Tetragonal RbFe2SbAs from first principles

RbFe2SbAs was derived from KFe2SbAs (I4mm; itself made from KFe2As2 by substitution) by replacing K by Rb.

Structure relaxed by PBEsol in the program VASP. Relaxed separately: the machine-learned potential MACE-MPA-0.

Computing times, on virtual CPUs of a shared server
Method | k-points | One run
PBEsol (VASP) | 10×10×10 | 2.8 min on 2 CPUs
MACE-MPA-0 | n/a | under 1 s on 1 CPU
One run is the wall time to compute the 5-atom cell from scratch, at fixed geometry with those k-points, plus any analysis of its bands, orbitals and charges, which differs between methods.

The density of states is a broadened average over interpolated bands, and can be 20% or more from the value at the Fermi level itself. Bulk RbFe2SbAs was computed with parallel spins. At its relaxed geometry under PBEsol, the lower of two antiparallel starts ends within 15 meV per magnetic atom, so the true order is left open.

data_RbFe2SbAs
_symmetry_space_group_name_H-M 'I4mm'
_symmetry_Int_Tables_number 107
_cell_length_a 3.672
_cell_length_b 3.672
_cell_length_c 15.952
_cell_angle_alpha 90
_cell_angle_beta 90
_cell_angle_gamma 90
loop_
_atom_site_label
_atom_site_fract_x
_atom_site_fract_y
_atom_site_fract_z
Rb1 0 0 0.015
Fe1 0 0.5 0.2416
As1 0 0 0.6516
Sb1 0 0 0.3502

Property | PBEsol | MACE-MPA-0
Formation energy (eV/atom) | −0.161 | −0.134
Spin moment per atom (μB) | 0.45 | n/a
Volume per atom (Å³) | 21.50 | 22.52
Bulk modulus (GPa) | n/a | 48
Density of states at E_F (states/eV per atom) | 0.82 | n/a

It has no band gap in PBEsol, and the states at the Fermi level are mainly Fe d.

At 0 K, MACE-MPA-0 finds no imaginary vibration in a supercell of 20 atoms.